Relaxed structures: MgTi4O8

One point defect at a time was put into MgTi4O8: O vacancy (3-fold site); Mg-on-Ti antisite; Ti interstitial. The perfect cell has 26 atoms. Its lattice was held, and the atoms relaxed.

MgTi4O8 (I-4m2), relaxed in r2SCAN:
{"group": "I-4m2", "cell": {"a": 5.954, "c": 8.42}, "sites": [["Mg", "2a", 0, 0, 0], ["O", "8i", 0, 0.2197, 0.61], ["O", "8i", 0, 0.2729, 0.1363], ["Ti", "8i", 0, 0.2434, 0.3783]]}

MgTi4O8 (I-4m2), relaxed in PBEsol:
{"group": "I-4m2", "cell": {"a": 5.933, "c": 8.391}, "sites": [["Mg", "2a", 0, 0, 0], ["O", "8i", 0, 0.2205, 0.6104], ["O", "8i", 0, 0.2732, 0.1365], ["Ti", "8i", 0, 0.2433, 0.3784]]}

A neutral O vacancy (3-fold site) in MgTi4O8 (I-4m2), 26-atom cell, relaxed in r2SCAN:
25
Lattice="4.2102 0 4.2102 4.2102 0 -4.2102 0 8.4204 0" pbc="T T T"
O 3.299 5.128 -3.277
O 3.08 1.171 -3.061
O 5.376 5.328 -1.157
O 1.149 1.171 -1.13
O 3.065 3.049 -1.145
Ti 3.184 1.005 -1.027
Ti 5.236 7.396 -1.03
O 5.132 0.931 -0.928
O 0.933 5.128 -0.911
O 3.286 7.477 -0.924
Mg 4.193 4.217 -0.017
O 3.282 0.931 0.922
O 5.128 7.491 0.918
Ti 5.225 1.043 1.015
Ti 7.379 3.183 1.029
Ti 1.044 5.226 1.044
Ti 3.181 7.396 1.026
O 5.319 3.063 1.109
O 1.148 7.301 1.148
O 3.053 5.328 1.166
O 3.061 7.276 3.061
Ti 5.239 3.183 3.169
Ti 3.206 5.238 3.206
O 3.289 3.302 3.289
Mg 4.207 0.01 4.207

A neutral O vacancy (3-fold site) in MgTi4O8 (I-4m2), 26-atom cell, relaxed in PBEsol:
25
Lattice="4.1953 0 4.1953 4.1953 0 -4.1953 0 8.3906 0" pbc="T T T"
O 3.291 5.108 -3.257
O 3.067 1.169 -3.05
O 5.359 5.312 -1.153
O 1.145 1.169 -1.129
O 3.049 3.037 -1.146
Ti 3.175 1.002 -1.02
Ti 5.219 7.371 -1.022
O 5.117 0.93 -0.931
O 0.939 5.108 -0.904
O 3.272 7.45 -0.924
Mg 4.171 4.205 -0.024
O 3.265 0.93 0.922
O 5.118 7.462 0.922
Ti 5.205 1.033 1.01
Ti 7.34 3.168 1.023
Ti 1.045 5.219 1.045
Ti 3.174 7.371 1.023
O 5.301 3.057 1.106
O 1.143 7.266 1.143
O 3.042 5.312 1.164
Ti 5.218 3.168 3.145
O 3.05 7.249 3.05
Ti 3.198 5.218 3.198
O 3.275 3.285 3.275
Mg 4.193 0.012 4.193

A neutral Mg-on-Ti antisite in MgTi4O8 (I-4m2), 26-atom cell, relaxed in r2SCAN:
26
Lattice="4.2102 0 4.2102 4.2102 0 -4.2102 0 8.4204 0" pbc="T T T"
O 3.329 5.081 -3.216
O 3.059 1.148 -3.051
O 1.159 1.148 -1.151
O 5.316 5.391 -1.172
O 3.066 3.041 -1.144
Ti 3.186 1.026 -1.024
Ti 5.243 7.38 -1.034
O 5.132 0.921 -0.924
O 0.994 5.081 -0.882
O 3.283 7.512 -0.927
Mg 4.199 4.243 -0.011
O 3.286 0.921 0.922
O 0.946 3.271 0.946
O 5.129 7.493 0.919
Ti 5.237 1.02 1.027
Ti 7.403 3.211 1.011
Ti 1.023 5.238 1.023
Ti 3.176 7.38 1.033
O 3.038 5.391 1.106
O 1.126 7.269 1.126
O 5.368 3.076 1.157
O 3.029 7.331 3.029
Mg 3.149 5.271 3.149
Ti 5.221 3.211 3.193
O 3.339 3.195 3.339
Mg 4.186 0.009 4.186

A neutral Mg-on-Ti antisite in MgTi4O8 (I-4m2), 26-atom cell, relaxed in PBEsol:
26
Lattice="4.1953 0 4.1953 4.1953 0 -4.1953 0 8.3906 0" pbc="T T T"
Ti 3.185 3.196 -3.185
O 3.315 5.064 -3.198
O 3.046 1.143 -3.038
O 5.296 5.375 -1.169
O 1.157 1.143 -1.149
O 3.056 3.028 -1.14
Ti 3.174 1.022 -1.021
Ti 1.011 3.196 -1.01
Ti 5.221 7.359 -1.034
O 5.116 0.925 -0.923
O 0.997 5.064 -0.88
O 3.267 7.481 -0.928
Mg 4.187 4.227 -0.009
O 3.272 0.925 0.921
O 0.949 3.255 0.949
O 5.111 7.461 0.916
Ti 5.218 1.015 1.023
Ti 1.019 5.219 1.019
Ti 3.162 7.359 1.026
O 3.026 5.375 1.101
O 1.121 7.244 1.121
O 5.351 3.062 1.156
O 3.014 7.31 3.014
Mg 3.139 5.252 3.139
O 3.327 3.174 3.327
Mg 4.169 0.011 4.169

A neutral Ti interstitial in MgTi4O8 (I-4m2), 26-atom cell, relaxed in r2SCAN:
27
Lattice="4.2102 0 4.2102 4.2102 0 -4.2102 0 8.4204 0" pbc="T T T"
O 5.148 3.285 -3.213
O 3.255 5.111 -3.196
Ti 3.188 3.163 -3.063
Ti 5.196 5.205 -3.03
O 3.055 3.065 -1.052
Mg 1.218 7.23 -1.094
Ti 7.214 0.944 -1.021
O 5.252 1.087 -1.035
O 5.316 5.34 -1.037
Ti 5.288 7.436 -0.982
Ti 3.312 1.033 -0.888
Ti 1.04 3.14 -0.943
O 7.467 3.17 -0.854
Ti 7.322 5.279 -0.943
O 3.19 7.483 -0.875
O 0.923 5.193 -0.843
Mg 4.171 4.221 0.114
Ti 5.262 1.082 1.015
O 3.219 1.057 1.143
O 7.269 1.19 1.139
O 5.135 7.501 1.093
O 5.345 3.092 1.23
O 1.204 7.205 1.172
Ti 3.133 7.443 1.156
O 3.042 5.332 1.259
O 5.282 1.093 3.102
O 3.226 7.297 3.227

A neutral Ti interstitial in MgTi4O8 (I-4m2), 26-atom cell, relaxed in PBEsol:
27
Lattice="4.1953 0 4.1953 4.1953 0 -4.1953 0 8.3906 0" pbc="T T T"
O 5.124 3.275 -3.201
O 3.24 5.094 -3.176
O 3.061 1.168 -3.06
Ti 3.168 3.145 -3.061
Ti 5.174 5.199 -3.019
O 3.038 3.051 -1.052
Mg 1.201 7.216 -1.071
Ti 7.206 0.967 -1.006
O 5.252 1.095 -1.045
O 5.293 5.331 -1.033
O 7.392 7.291 -0.981
Ti 5.254 7.418 -0.963
Ti 3.314 1.022 -0.897
Ti 1.037 3.122 -0.941
O 7.431 3.164 -0.867
Ti 7.292 5.262 -0.932
O 3.183 7.436 -0.878
O 0.915 5.17 -0.844
Mg 4.152 4.203 0.116
Ti 5.252 1.052 1.005
O 3.216 1.054 1.137
Ti 3.132 7.422 1.141
O 5.13 7.445 1.1
O 5.328 3.075 1.227
O 1.196 7.188 1.162
O 3.028 5.324 1.258
O 5.264 1.082 3.097
